Relaxed structures: TaMoSe3Te

A uniaxial stress strained TaMoSe3Te along [1-100]. Positive strain is tensile. Indices refer to the conventional cell of the ordered crystal (P3m1). The atoms and the rest of the lattice relaxed, so that the only stress is the imposed one.

TaMoSe3Te (P3m1), -0.5% uniaxial strain along [1-100], relaxed in rev-vdW-DF2 (VASP):
{"group": "Cm", "cell": {"a": 5.913, "b": 3.437, "c": 13.237, "beta": 90.01}, "sites": [["Mo", "2a", 0.3336, 0, 0.2556], ["Se", "2a", 0.1673, 0.5, 0.1319], ["Se", "2a", 0.1674, 0.5, 0.3791], ["Se", "2a", 0.3328, 0, 0.6116], ["Ta", "2a", 0.1665, 0.5, 0.7368], ["Te", "2a", 0.3325, 0, 0.885]]}

TaMoSe3Te (P3m1), -1% uniaxial strain along [1-100], relaxed in rev-vdW-DF2 (VASP):
{"group": "Cm", "cell": {"a": 5.883, "b": 3.442, "c": 13.247, "beta": 90.03}, "sites": [["Mo", "2a", 0.3338, 0, 0.2557], ["Se", "2a", 0.1678, 0.5, 0.1319], ["Se", "2a", 0.1681, 0.5, 0.3792], ["Se", "2a", 0.3322, 0, 0.6114], ["Ta", "2a", 0.1664, 0.5, 0.7367], ["Te", "2a", 0.3318, 0, 0.8851]]}

TaMoSe3Te (P3m1), -1.5% uniaxial strain along [1-100], relaxed in rev-vdW-DF2 (VASP):
{"group": "Cm", "cell": {"a": 5.853, "b": 3.448, "c": 13.258, "beta": 90.06}, "sites": [["Mo", "2a", 0.3343, 0, 0.2558], ["Se", "2a", 0.1687, 0.5, 0.1319], ["Se", "2a", 0.1692, 0.5, 0.3793], ["Se", "2a", 0.3312, 0, 0.6112], ["Ta", "2a", 0.1659, 0.5, 0.7366], ["Te", "2a", 0.3307, 0, 0.8851]]}

TaMoSe3Te (P3m1), -1.5% uniaxial strain along [1-100], other dimensions held, relaxed in rev-vdW-DF2 (VASP):
{"group": "Cm", "cell": {"a": 5.853, "b": 3.431, "c": 13.231, "beta": 90.0}, "sites": [["Mo", "2a", 0.3339, 0, 0.7443], ["Se", "2a", 0.1682, 0.5, 0.6203], ["Se", "2a", 0.1682, 0.5, 0.8685], ["Se", "2a", 0.3321, 0, 0.3892], ["Ta", "2a", 0.1664, 0.5, 0.2634], ["Te", "2a", 0.3312, 0, 0.1143]]}
